Crystal record: BaCr2B2O7 (C2)

The starting structure is that of BaAl2B2O7 (R32), with Al replaced by Cr.

VASP relaxed the atoms and the lattice in PBE+U, with PBE PAW potentials (B, O, Cr_pv, Ba_sv_GW), a 520 eV cutoff, Gaussian smearing of 0.05 eV, U = 3.7 eV on Cr d and 5×3×5 k-points along the computed cell's own vectors. r2SCAN was run once at that geometry, with no U, from the same starting spins. Its potential for Cr has the 3p shell in the core. The spins are collinear and spin–orbit coupling is left out, so no moment has an orbital part. An atom's moment is the part within a sphere round it, so the atoms' moments needn't add up to the cell's. In a test, such moments on V to Ni lay typically 0.2 to 0.4 μB from measured ordered moments. In a test, a search of spin orders like the one below ended with antiparallel spins for three in four known antiferromagnets, and with parallel ones for seven in eight ferromagnets.

Computing times, on virtual CPUs of a shared server
Method | k-points | Work | Runs | Total CPU time
PBE+U (VASP) | 5×3×5 | 1 cell of 24 atoms, relaxed | 24 | 28 h
r2SCAN (VASP) | 5×3×5 | 1 cell of 24 atoms, fixed geometry | 1 | 1.9 h
A total includes any relaxation, mostly from another method's geometry, and further runs for band edges, spin states, other properties or references, whose cells and meshes can differ.

A machine-learned potential finds that the relaxed structure, once disturbed, distorts and gains about 8 meV per atom or more. The PBE+U formation energy is against the pure elements, each relaxed by the same method but with no U on Cr. It includes the fitted corrections of Wang et al. (2021) that the Materials Project uses: −0.687 eV for each O and −1.999 eV for each Cr. In a test on known compounds, such values lay typically 0.05 eV per atom from measured enthalpies, and over 0.18 in one case of ten. It doesn't show whether the crystal is stable against other compounds.

The crystal is monoclinic (C2). Its 24-atom cell in fractional coordinates:
a, b, c = 5.052, 8.794, 8.97 Å; α, β, γ = 90.85°, 106.36°, 90°
B 0.4024 0.1839 0.7906
B 0.1118 0.3161 0.2094
B 0.9024 0.6839 0.7906
B 0.6118 0.8161 0.2094
O 0.518 0.9628 0.2038
O 0.9562 0.1927 0.2313
O 0.3567 0.2815 0.1729
O 0.6921 0.25 0.5
O 0.2249 0.3073 0.7687
O 0.8142 0.5372 0.7962
O 0.6838 0.2185 0.8271
O 0.018 0.4628 0.2038
O 0.4562 0.6927 0.2313
O 0.8567 0.7815 0.1729
O 0.1921 0.75 0.5
O 0.7249 0.8073 0.7687
O 0.3142 0.0372 0.7962
O 0.1838 0.7185 0.8271
Cr 0.6447 0.1616 0.3073
Cr 0.8373 0.3384 0.6927
Cr 0.1447 0.6616 0.3073
Cr 0.3373 0.8384 0.6927
Ba 0.008 0 0
Ba 0.508 0.5 0

Spin moments in μB, in the same order of atoms:
PBE+U: 0.00 0.00 0.00 0.00 0.01 −0.02 −0.01 0.00 0.02 −0.01 0.01 −0.01 0.02 0.01 0.00 −0.02 0.01 −0.01 2.84 −2.84 −2.84 2.84 0.00 0.00
r2SCAN: −0.01 0.01 0.01 −0.01 0.02 −0.01 0.00 0.00 0.01 −0.02 0.00 −0.02 0.01 0.00 0.00 −0.01 0.02 0.00 2.73 −2.73 −2.73 2.73 0.00 0.00

Property | Method and value
Net spin moment of the 24-atom cell | PBE+U gives 0.00 μB, r2SCAN gives 0.00 μB
Formation energy | PBE+U gives −2.581 eV/atom
Volume | PBE+U gives 15.93 Å³ per atom

In PBE+U the state given has antiparallel spins that cancel, and a gap at the computed k-points. Its spins started with sizes of 4 μB on Cr. The cell was doubled to hold this order. The crystal was first relaxed from a start with parallel spins, and two other patterns of signs were then tried at that geometry. The lower lay 20 meV per atom of Cr below the first state, so it was relaxed in its turn and is the one given. The first had parallel spins, with a net moment of 12.00 μB for this cell. An order that wasn't tried may lie lower. The relaxation kept the symmetry of the atoms and their starting spins. Any distortions of under 0.02 Å were then averaged out. The crystal started in the space group R32 and ended in C2. That change may belong to this one state at 0 K, and need not be seen in a sample.